Relaxed structures: CoCuAl

Films of CoCuAl with (11-20) faces were cut to different thicknesses. Each has the bulk's composition, and bare surfaces. The in-plane lattice was held at the bulk's, and all atoms relaxed.

The (11-20) surface of CoCuAl (P3m1), 4.0 Å film, spin-polarized, relaxed in PBE (VASP):
9
Lattice="6.0932 0 0 0 4.6136 0 0 0 15.6636" pbc="T T F"
Al 2.13 3.79 6.366
Cu 6.052 2.377 6.577
Co 4.025 0.752 6.722
Al 1.998 1.531 7.832
Co 4 3.103 7.832
Cu 0.053 4.595 7.832
Co 4.025 0.752 8.941
Cu 6.052 2.377 9.086
Al 2.13 3.79 9.298

The (11-20) surface of CoCuAl (P3m1), 5.3 Å film, spin-polarized, relaxed in PBE (VASP):
12
Lattice="6.0932 0 0 0 4.6136 0 0 0 16.9955" pbc="T T F"
Al 2.125 3.814 6.367
Cu 6.043 2.351 6.654
Co 4.033 0.719 6.826
Al 2.029 1.557 7.743
Co 4.002 3.111 7.822
Cu 0.048 4.595 7.772
Co 4.002 0.804 9.173
Cu 0.048 2.288 9.224
Al 2.029 3.864 9.252
Co 4.033 3.026 10.169
Cu 6.043 0.044 10.341
Al 2.125 1.508 10.629

The (11-20) surface of CoCuAl (P3m1), 6.7 Å film, spin-polarized, relaxed in PBE (VASP):
15
Lattice="6.0932 0 0 0 4.6136 0 0 0 18.3273" pbc="T T F"
Al 2.159 3.813 6.318
Cu 6.042 2.392 6.612
Co 4.055 0.754 6.848
Al 2.002 1.55 7.708
Cu 0.043 4.586 7.823
Co 4.008 3.078 7.861
Co 3.995 0.75 9.164
Cu 6.068 2.281 9.164
Al 2.067 3.838 9.164
Co 4.008 3.078 10.466
Cu 0.043 4.586 10.504
Al 2.002 1.55 10.619
Co 4.055 0.754 11.479
Cu 6.042 2.392 11.715
Al 2.159 3.813 12.009
